Computed properties of Ga5AlPN2As3 (Pm)

Ga5AlPN2As3 was built from Ga5AlP3As3 (Pm; itself made from GaAs by substitution) by replacing 66.7% of the P by N in an ordered pattern.

We optimised the atoms and lattice with plane-wave PBEsol in our DFT code, keeping the symmetry. For comparison we relaxed it with the machine-learned potential PET-MAD-S 1.6.

Computing times, on virtual CPUs of a shared Intel Xeon (Granite Rapids) server
Method | k-points | One run
PBEsol (our DFT code) | 4×7×3 | 2.9 min on 1 CPU
SCAN (VASP) | 4×7×3 | not given
HSE03 (our DFT code) | 2×4×2 | 6.1 min on 2 CPUs
PET-MAD-S 1.6 | n/a | under 1 s on 1 CPU
One run is the wall time to compute the 12-atom cell from scratch, at fixed geometry with those k-points, plus any analysis of its bands, orbitals and charges, which differs between methods.

The formation energy's elemental references include orthorhombic P. The hardness isn't simulated, but is estimated as 0.151 times the shear modulus, by Teter's empirical rule. In tests on known covalent crystals, that was typically within 20% of the measured hardness, and at times 50% off. It leaves out the hardening of real samples by alloying, dopants and other defects.

data_Ga5AlPN2As3
_symmetry_space_group_name_H-M 'Pm'
_symmetry_Int_Tables_number 6
_cell_length_a 6.425
_cell_length_b 3.713
_cell_length_c 9.062
_cell_angle_alpha 90
_cell_angle_beta 90.28
_cell_angle_gamma 90
loop_
_atom_site_label
_atom_site_fract_x
_atom_site_fract_y
_atom_site_fract_z
Al1 0.4916 0.5 0.0035
N1 0.6773 0 0.5803
N2 0.9928 0 0.2525
P1 0.3245 0 0.9122
Ga1 0.9956 0 0.0317
Ga2 0.1289 0.5 0.3108
Ga3 0.3782 0 0.6476
Ga4 0.7068 0 0.3556
Ga5 0.8036 0.5 0.652
As1 0.5064 0.5 0.2652
As2 0.8317 0.5 0.917
As3 0.1625 0.5 0.5715

Property | Method and value
Formation energy (eV/atom) | PBEsol gives −0.198, PET-MAD-S 1.6 gives −0.293
Volume per atom (Å³) | PBEsol gives 18.01, PET-MAD-S 1.6 gives 18.14
Bulk modulus (GPa) | PBEsol gives 91, PET-MAD-S 1.6 gives 90
Vickers hardness estimate (GPa) | PBEsol gives 7.1, PET-MAD-S 1.6 gives 7.8

It has no band gap in PBEsol.

At 0 K, PBEsol finds no imaginary vibration at the zone centre. Its PBEsol energy of mixing from Ga5AlP3As3 and Ga5AlN3As3 in the Pm structure is +67 meV/atom.